Relaxed structures: ThAl2

In ThAl2, one Al atom in 16 was replaced by Ni, Zn or Ge. All runs used one cell of 24 atoms, in which the atoms and the lattice relaxed.

ThAl2 (Fd-3m), relaxed in r2SCAN:
{"group": "Fd-3m", "origin": 2, "cell": {"a": 8.036}, "sites": [["Al", "16d", 0, 0, 0.5], ["Th", "8a", 0.125, 0.125, 0.125]]}

ThAl2 (Fd-3m), relaxed in PBEsol:
{"group": "Fd-3m", "origin": 2, "cell": {"a": 7.979}, "sites": [["Al", "16d", 0, 0, 0.5], ["Th", "8a", 0.125, 0.125, 0.125]]}

ThAl2 (Fd-3m), relaxed in r2SCAN+rVV10:
{"group": "Fd-3m", "origin": 2, "cell": {"a": 8.015}, "sites": [["Al", "16d", 0, 0, 0.5], ["Th", "8a", 0.125, 0.125, 0.125]]}

Ni substituting for Al in ThAl2 (Fd-3m), 1 in 16, relaxed in r2SCAN:
{"group": "R-3m", "cell": {"a": 11.311, "c": 13.803}, "sites": [["Al", "9d", 0, 0.5, 0.5], ["Al", "18f", 0, 0.2508, 0], ["Al", "18h", 0.081, 0.1621, 0.6607], ["Ni", "3b", 0, 0, 0.5], ["Th", "6c", 0, 0, 0.1263], ["Th", "18h", 0.0007, 0.5003, 0.1259]]}

Ni substituting for Al in ThAl2 (Fd-3m), 1 in 16, relaxed in PBEsol:
{"group": "R-3m", "cell": {"a": 11.228, "c": 13.69}, "sites": [["Al", "9d", 0, 0.5, 0.5], ["Al", "18f", 0, 0.2506, 0], ["Al", "18h", 0.0811, 0.1622, 0.6603], ["Ni", "3b", 0, 0, 0.5], ["Th", "6c", 0, 0, 0.1265], ["Th", "18h", 0.0006, 0.5003, 0.1255]]}

Ni substituting for Al in ThAl2 (Fd-3m), 1 in 16, relaxed in r2SCAN+rVV10:
{"group": "R-3m", "cell": {"a": 11.278, "c": 13.765}, "sites": [["Al", "9d", 0, 0.5, 0.5], ["Al", "18f", 0, 0.2507, 0], ["Al", "18h", 0.0811, 0.1621, 0.6608], ["Ni", "3b", 0, 0, 0.5], ["Th", "6c", 0, 0, 0.1263], ["Th", "18h", 0.0008, 0.5004, 0.1259]]}

Zn substituting for Al in ThAl2 (Fd-3m), 1 in 16, relaxed in r2SCAN:
{"group": "R-3m", "cell": {"a": 11.364, "c": 13.879}, "sites": [["Al", "9d", 0, 0.5, 0.5], ["Al", "18f", 0, 0.2501, 0], ["Al", "18h", 0.083, 0.166, 0.6653], ["Th", "6c", 0, 0, 0.1253], ["Th", "18h", 0.0007, 0.5003, 0.8752], ["Zn", "3b", 0, 0, 0.5]]}

Zn substituting for Al in ThAl2 (Fd-3m), 1 in 16, relaxed in PBEsol:
{"group": "R-3m", "cell": {"a": 11.282, "c": 13.766}, "sites": [["Al", "9d", 0, 0.5, 0.5], ["Al", "18f", 0, 0.25, 0], ["Al", "18h", 0.083, 0.166, 0.6653], ["Th", "6c", 0, 0, 0.1252], ["Th", "18h", 0.0006, 0.5003, 0.8756], ["Zn", "3b", 0, 0, 0.5]]}

Zn substituting for Al in ThAl2 (Fd-3m), 1 in 16, relaxed in r2SCAN+rVV10:
{"group": "R-3m", "cell": {"a": 11.332, "c": 13.838}, "sites": [["Al", "9d", 0, 0.5, 0.5], ["Al", "18f", 0, 0.2501, 0], ["Al", "18h", 0.083, 0.166, 0.6654], ["Th", "6c", 0, 0, 0.1253], ["Th", "18h", 0.0006, 0.5003, 0.8753], ["Zn", "3b", 0, 0, 0.5]]}

Ge substituting for Al in ThAl2 (Fd-3m), 1 in 16, relaxed in r2SCAN:
{"group": "R-3m", "cell": {"a": 11.327, "c": 13.972}, "sites": [["Al", "9d", 0, 0.5, 0.5], ["Al", "18f", 0, 0.2502, 0], ["Al", "18h", 0.0833, 0.1666, 0.6703], ["Ge", "3b", 0, 0, 0.5], ["Th", "6c", 0, 0, 0.1224], ["Th", "18h", 0.0019, 0.501, 0.122]]}

Ge substituting for Al in ThAl2 (Fd-3m), 1 in 16, relaxed in PBEsol:
{"group": "R-3m", "cell": {"a": 11.249, "c": 13.861}, "sites": [["Al", "9d", 0, 0.5, 0.5], ["Al", "18f", 0, 0.2502, 0], ["Al", "18h", 0.0832, 0.1665, 0.6699], ["Ge", "3b", 0, 0, 0.5], ["Th", "6c", 0, 0, 0.123], ["Th", "18h", 0.0023, 0.5011, 0.123]]}

Ge substituting for Al in ThAl2 (Fd-3m), 1 in 16, relaxed in r2SCAN+rVV10:
{"group": "R-3m", "cell": {"a": 11.3, "c": 13.922}, "sites": [["Al", "9d", 0, 0.5, 0.5], ["Al", "18f", 0, 0.2502, 0], ["Al", "18h", 0.0833, 0.1666, 0.6702], ["Ge", "3b", 0, 0, 0.5], ["Th", "6c", 0, 0, 0.1225], ["Th", "18h", 0.002, 0.501, 0.1222]]}
